Relaxed structures: BaBi3

In BaBi3, one Bi atom in 24 was replaced by Si or Sb. All runs used one cell of 32 atoms, in which the atoms and the lattice relaxed.

BaBi3 (Pm-3m), relaxed in r2SCAN:
{"group": "Pm-3m", "cell": {"a": 5.14}, "sites": [["Ba", "1a", 0, 0, 0], ["Bi", "3c", 0, 0.5, 0.5]]}

BaBi3 (Pm-3m), relaxed in r2SCAN+SOC:
{"group": "Pm-3m", "cell": {"a": 5.178}, "sites": [["Ba", "1a", 0, 0, 0], ["Bi", "3c", 0, 0.5, 0.5]]}

Si substituting for Bi in BaBi3 (Pm-3m), 1 in 24, relaxed in r2SCAN (doubtful: the cell's symmetry or starting geometry may have kept it from a lower structure):
{"group": "P4/mmm", "cell": {"a": 10.238, "c": 10.27}, "sites": [["Ba", "4j", 0.2464, 0.2464, 0], ["Ba", "4k", 0.2496, 0.2496, 0.5], ["Bi", "1b", 0, 0, 0.5], ["Bi", "1c", 0.5, 0.5, 0], ["Bi", "1d", 0.5, 0.5, 0.5], ["Bi", "2e", 0, 0.5, 0.5], ["Bi", "2f", 0, 0.5, 0], ["Bi", "8s", 0, 0.2355, 0.2469], ["Bi", "8t", 0.2497, 0.5, 0.2489], ["Si", "1a", 0, 0, 0]]}

Si substituting for Bi in BaBi3 (Pm-3m), 1 in 24, relaxed in PBEsol (doubtful: the cell's symmetry or starting geometry may have kept it from a lower structure):
{"group": "P4/mmm", "cell": {"a": 10.054, "c": 10.097}, "sites": [["Ba", "4j", 0.2459, 0.2459, 0], ["Ba", "4k", 0.2494, 0.2494, 0.5], ["Bi", "1b", 0, 0, 0.5], ["Bi", "1c", 0.5, 0.5, 0], ["Bi", "1d", 0.5, 0.5, 0.5], ["Bi", "2e", 0, 0.5, 0.5], ["Bi", "2f", 0, 0.5, 0], ["Bi", "8s", 0, 0.2404, 0.2472], ["Bi", "8t", 0.2487, 0.5, 0.2489], ["Si", "1a", 0, 0, 0]]}

Si substituting for Bi in BaBi3 (Pm-3m), 1 in 24, relaxed in r2SCAN+SOC (doubtful: the cell's symmetry or starting geometry may have kept it from a lower structure):
{"group": "P4/mmm", "cell": {"a": 10.326, "c": 10.315}, "sites": [["Ba", "4j", 0.2484, 0.2484, 0], ["Ba", "4k", 0.2485, 0.2485, 0.5], ["Bi", "1b", 0, 0, 0.5], ["Bi", "1c", 0.5, 0.5, 0], ["Bi", "1d", 0.5, 0.5, 0.5], ["Bi", "2e", 0, 0.5, 0.5], ["Bi", "2f", 0, 0.5, 0], ["Bi", "8s", 0, 0.2331, 0.2433], ["Bi", "8t", 0.25, 0.5, 0.2502], ["Si", "1a", 0, 0, 0]]}

Sb substituting for Bi in BaBi3 (Pm-3m), 1 in 24, relaxed in r2SCAN:
{"group": "P4/mmm", "cell": {"a": 10.255, "c": 10.293}, "sites": [["Ba", "4j", 0.2464, 0.2464, 0], ["Ba", "4k", 0.2509, 0.2509, 0.5], ["Bi", "1b", 0, 0, 0.5], ["Bi", "1c", 0.5, 0.5, 0], ["Bi", "1d", 0.5, 0.5, 0.5], ["Bi", "2e", 0, 0.5, 0.5], ["Bi", "2f", 0, 0.5, 0], ["Bi", "8s", 0, 0.2504, 0.2513], ["Bi", "8t", 0.2503, 0.5, 0.2482], ["Sb", "1a", 0, 0, 0]]}

Sb substituting for Bi in BaBi3 (Pm-3m), 1 in 24, relaxed in PBEsol:
{"group": "P4/mmm", "cell": {"a": 10.085, "c": 10.113}, "sites": [["Ba", "4j", 0.2471, 0.2471, 0], ["Ba", "4k", 0.2505, 0.2505, 0.5], ["Bi", "1b", 0, 0, 0.5], ["Bi", "1c", 0.5, 0.5, 0], ["Bi", "1d", 0.5, 0.5, 0.5], ["Bi", "2e", 0, 0.5, 0.5], ["Bi", "2f", 0, 0.5, 0], ["Bi", "8s", 0, 0.2493, 0.2505], ["Bi", "8t", 0.2498, 0.5, 0.2488], ["Sb", "1a", 0, 0, 0]]}

Sb substituting for Bi in BaBi3 (Pm-3m), 1 in 24, relaxed in r2SCAN+SOC:
{"group": "P4/mmm", "cell": {"a": 10.332, "c": 10.365}, "sites": [["Ba", "4j", 0.2469, 0.2469, 0], ["Ba", "4k", 0.25, 0.25, 0.5], ["Bi", "1b", 0, 0, 0.5], ["Bi", "1c", 0.5, 0.5, 0], ["Bi", "1d", 0.5, 0.5, 0.5], ["Bi", "2e", 0, 0.5, 0.5], ["Bi", "2f", 0, 0.5, 0], ["Bi", "8s", 0, 0.248, 0.2499], ["Bi", "8t", 0.2516, 0.5, 0.2488], ["Sb", "1a", 0, 0, 0]]}
